Relaxed structures: TaMoN

In TaMoN, one Mo atom in 8 was replaced by Mg, Pt or Au. All runs used one cell of 24 atoms, in which the atoms and the lattice relaxed.

Mg substituting for Mo in TaMoN (P4/nmm), 1 in 8, relaxed in r2SCAN:
{"group": "I4mm", "cell": {"a": 6.156, "c": 15.661}, "sites": [["Mg", "2a", 0, 0, 0.452], ["Mo", "2a", 0, 0, 0.9501], ["Mo", "4b", 0, 0.5, 0.4518], ["Mo", "8c", 0.2454, 0.2454, 0.0493], ["N", "2a", 0, 0, 0.312], ["N", "2a", 0, 0, 0.8087], ["N", "4b", 0, 0.5, 0.3112], ["N", "8c", 0.2499, 0.2499, 0.689], ["Ta", "2a", 0, 0, 0.168], ["Ta", "2a", 0, 0, 0.6652], ["Ta", "4b", 0, 0.5, 0.1666], ["Ta", "8c", 0.2484, 0.2484, 0.8329]]}

Mg substituting for Mo in TaMoN (P4/nmm), 1 in 8, relaxed in PBEsol:
{"group": "I4mm", "cell": {"a": 6.135, "c": 15.53}, "sites": [["Mg", "2a", 0, 0, 0.9521], ["Mo", "2a", 0, 0, 0.4498], ["Mo", "4b", 0, 0.5, 0.4518], ["Mo", "8c", 0.2453, 0.2453, 0.5494], ["N", "2a", 0, 0, 0.3091], ["N", "2a", 0, 0, 0.8123], ["N", "4b", 0, 0.5, 0.3121], ["N", "8c", 0.2496, 0.2496, 0.1882], ["Ta", "2a", 0, 0, 0.1662], ["Ta", "2a", 0, 0, 0.6695], ["Ta", "4b", 0, 0.5, 0.168], ["Ta", "8c", 0.2484, 0.2484, 0.3317]]}

Mg substituting for Mo in TaMoN (P4/nmm), 1 in 8, relaxed in r2SCAN+SOC:
{"group": "I4mm", "cell": {"a": 6.155, "c": 15.661}, "sites": [["Mg", "2a", 0, 0, 0.9519], ["Mo", "2a", 0, 0, 0.4499], ["Mo", "4b", 0, 0.5, 0.4517], ["Mo", "8c", 0.2453, 0.2453, 0.5493], ["N", "2a", 0, 0, 0.3087], ["N", "2a", 0, 0, 0.8119], ["N", "4b", 0, 0.5, 0.3111], ["N", "8c", 0.2499, 0.2499, 0.1891], ["Ta", "2a", 0, 0, 0.1652], ["Ta", "2a", 0, 0, 0.6681], ["Ta", "4b", 0, 0.5, 0.1667], ["Ta", "8c", 0.2484, 0.2484, 0.3329]]}

Mg substituting for Mo in TaMoN (P4/nmm), 1 in 8, relaxed in HSE06:
{"group": "I4mm", "cell": {"a": 6.137, "c": 15.571}, "sites": [["Mg", "2a", 0, 0, 0.9523], ["Mo", "2a", 0, 0, 0.4503], ["Mo", "4b", 0, 0.5, 0.4521], ["Mo", "8c", 0.2449, 0.2449, 0.5491], ["N", "2a", 0, 0, 0.3089], ["N", "2a", 0, 0, 0.8121], ["N", "4b", 0, 0.5, 0.3117], ["N", "8c", 0.2499, 0.2499, 0.1886], ["Ta", "2a", 0, 0, 0.1651], ["Ta", "2a", 0, 0, 0.6682], ["Ta", "4b", 0, 0.5, 0.1669], ["Ta", "8c", 0.2479, 0.2479, 0.3328]]}

Pt substituting for Mo in TaMoN (P4/nmm), 1 in 8, relaxed in r2SCAN:
{"group": "I4mm", "cell": {"a": 6.083, "c": 16.078}, "sites": [["Mo", "2a", 0, 0, 0.4495], ["Mo", "4b", 0, 0.5, 0.4508], ["Mo", "8c", 0.2495, 0.2495, 0.552], ["N", "2a", 0, 0, 0.3118], ["N", "2a", 0, 0, 0.7953], ["N", "4b", 0, 0.5, 0.312], ["N", "8c", 0.2493, 0.2493, 0.1884], ["Pt", "2a", 0, 0, 0.9558], ["Ta", "2a", 0, 0, 0.1696], ["Ta", "2a", 0, 0, 0.6662], ["Ta", "4b", 0, 0.5, 0.168], ["Ta", "8c", 0.2455, 0.2455, 0.8322]]}

Pt substituting for Mo in TaMoN (P4/nmm), 1 in 8, relaxed in PBEsol:
{"group": "I4mm", "cell": {"a": 6.064, "c": 15.924}, "sites": [["Mo", "2a", 0, 0, 0.9495], ["Mo", "4b", 0, 0.5, 0.4507], ["Mo", "8c", 0.2498, 0.2498, 0.052], ["N", "2a", 0, 0, 0.2959], ["N", "2a", 0, 0, 0.8124], ["N", "4b", 0, 0.5, 0.3129], ["N", "8c", 0.2496, 0.2496, 0.6877], ["Pt", "2a", 0, 0, 0.4552], ["Ta", "2a", 0, 0, 0.1665], ["Ta", "2a", 0, 0, 0.6708], ["Ta", "4b", 0, 0.5, 0.1697], ["Ta", "8c", 0.246, 0.246, 0.3311]]}

Pt substituting for Mo in TaMoN (P4/nmm), 1 in 8, relaxed in r2SCAN+SOC:
{"group": "I4mm", "cell": {"a": 6.08, "c": 16.086}, "sites": [["Mo", "2a", 0, 0, 0.9494], ["Mo", "4b", 0, 0.5, 0.4507], ["Mo", "8c", 0.2495, 0.2495, 0.052], ["N", "2a", 0, 0, 0.2951], ["N", "2a", 0, 0, 0.8117], ["N", "4b", 0, 0.5, 0.3118], ["N", "8c", 0.2493, 0.2493, 0.6886], ["Pt", "2a", 0, 0, 0.456], ["Ta", "2a", 0, 0, 0.1662], ["Ta", "2a", 0, 0, 0.6697], ["Ta", "4b", 0, 0.5, 0.168], ["Ta", "8c", 0.2453, 0.2453, 0.3322]]}

Pt substituting for Mo in TaMoN (P4/nmm), 1 in 8, relaxed in HSE06:
{"group": "I4mm", "cell": {"a": 6.065, "c": 15.979}, "sites": [["Mo", "2a", 0, 0, 0.4499], ["Mo", "4b", 0, 0.5, 0.4513], ["Mo", "8c", 0.2495, 0.2495, 0.5518], ["N", "2a", 0, 0, 0.3122], ["N", "2a", 0, 0, 0.7951], ["N", "4b", 0, 0.5, 0.3125], ["N", "8c", 0.2494, 0.2494, 0.188], ["Pt", "2a", 0, 0, 0.9558], ["Ta", "2a", 0, 0, 0.1697], ["Ta", "2a", 0, 0, 0.6662], ["Ta", "4b", 0, 0.5, 0.1681], ["Ta", "8c", 0.2457, 0.2457, 0.8321]]}

Au substituting for Mo in TaMoN (P4/nmm), 1 in 8, relaxed in r2SCAN:
{"group": "I4mm", "cell": {"a": 6.098, "c": 16.079}, "sites": [["Au", "2a", 0, 0, 0.4543], ["Mo", "2a", 0, 0, 0.9493], ["Mo", "4b", 0, 0.5, 0.451], ["Mo", "8c", 0.2484, 0.2484, 0.0525], ["N", "2a", 0, 0, 0.2966], ["N", "2a", 0, 0, 0.8112], ["N", "4b", 0, 0.5, 0.3115], ["N", "8c", 0.2492, 0.2492, 0.6888], ["Ta", "2a", 0, 0, 0.1664], ["Ta", "2a", 0, 0, 0.6691], ["Ta", "4b", 0, 0.5, 0.168], ["Ta", "8c", 0.2468, 0.2468, 0.3317]]}

Au substituting for Mo in TaMoN (P4/nmm), 1 in 8, relaxed in PBEsol:
{"group": "I4mm", "cell": {"a": 6.078, "c": 15.929}, "sites": [["Au", "2a", 0, 0, 0.454], ["Mo", "2a", 0, 0, 0.9491], ["Mo", "4b", 0, 0.5, 0.4509], ["Mo", "8c", 0.2486, 0.2486, 0.0526], ["N", "2a", 0, 0, 0.2969], ["N", "2a", 0, 0, 0.8117], ["N", "4b", 0, 0.5, 0.3126], ["N", "8c", 0.2495, 0.2495, 0.688], ["Ta", "2a", 0, 0, 0.1667], ["Ta", "2a", 0, 0, 0.6703], ["Ta", "4b", 0, 0.5, 0.1698], ["Ta", "8c", 0.2472, 0.2472, 0.3305]]}

Au substituting for Mo in TaMoN (P4/nmm), 1 in 8, relaxed in r2SCAN+SOC:
{"group": "I4mm", "cell": {"a": 6.094, "c": 16.091}, "sites": [["Au", "2a", 0, 0, 0.9544], ["Mo", "2a", 0, 0, 0.4491], ["Mo", "4b", 0, 0.5, 0.4509], ["Mo", "8c", 0.2485, 0.2485, 0.5526], ["N", "2a", 0, 0, 0.3112], ["N", "2a", 0, 0, 0.7964], ["N", "4b", 0, 0.5, 0.3114], ["N", "8c", 0.2492, 0.2492, 0.1889], ["Ta", "2a", 0, 0, 0.1693], ["Ta", "2a", 0, 0, 0.6665], ["Ta", "4b", 0, 0.5, 0.168], ["Ta", "8c", 0.2466, 0.2466, 0.8317]]}

Au substituting for Mo in TaMoN (P4/nmm), 1 in 8, relaxed in HSE06:
{"group": "I4mm", "cell": {"a": 6.084, "c": 15.96}, "sites": [["Au", "2a", 0, 0, 0.4542], ["Mo", "2a", 0, 0, 0.95], ["Mo", "4b", 0, 0.5, 0.4517], ["Mo", "8c", 0.2482, 0.2482, 0.0521], ["N", "2a", 0, 0, 0.297], ["N", "2a", 0, 0, 0.8113], ["N", "4b", 0, 0.5, 0.312], ["N", "8c", 0.2493, 0.2493, 0.6884], ["Ta", "2a", 0, 0, 0.1664], ["Ta", "2a", 0, 0, 0.6688], ["Ta", "4b", 0, 0.5, 0.168], ["Ta", "8c", 0.2472, 0.2472, 0.3317]]}
